Relaxed structures: KNbO3

The amount of Sr in KNbO3 was varied, by putting it in place of one K atom in cells of 35 and 20 atoms. In each cell the atoms and the lattice relaxed.

Sr substituting for K in KNbO3 (R3m), 14.3% Sr, relaxed in PBE (VASP):
{"group": "R3", "cell": {"a": 15.079, "c": 6.983}, "sites": [["K", "9b", 0.0479, 0.2384, 0.6851], ["K", "9b", 0.1428, 0.7145, 0.0208], ["Nb", "3a", 0, 0, 0.5169], ["Nb", "9b", 0.0481, 0.2392, 0.183], ["Nb", "9b", 0.1421, 0.7148, 0.5172], ["O", "9b", 0.0232, 0.1169, 0.3525], ["O", "9b", 0.024, 0.6187, 0.3578], ["O", "9b", 0.0702, 0.8598, 0.0241], ["O", "9b", 0.0716, 0.3563, 0.0215], ["O", "9b", 0.1173, 0.094, 0.6954], ["O", "9b", 0.1667, 0.833, 0.3564], ["O", "9b", 0.1928, 0.4565, 0.6897], ["Sr", "3a", 0, 0, 0.0178]]}

Sr substituting for K in KNbO3 (R3m), 25% Sr, spin-polarized, relaxed in PBE (VASP):
{"group": "Im-3m", "cell": {"a": 8.067}, "sites": [["K", "6b", 0, 0, 0.5], ["Nb", "8c", 0.25, 0.25, 0.25], ["O", "24h", 0, 0.2464, 0.2464], ["Sr", "2a", 0, 0, 0]]}
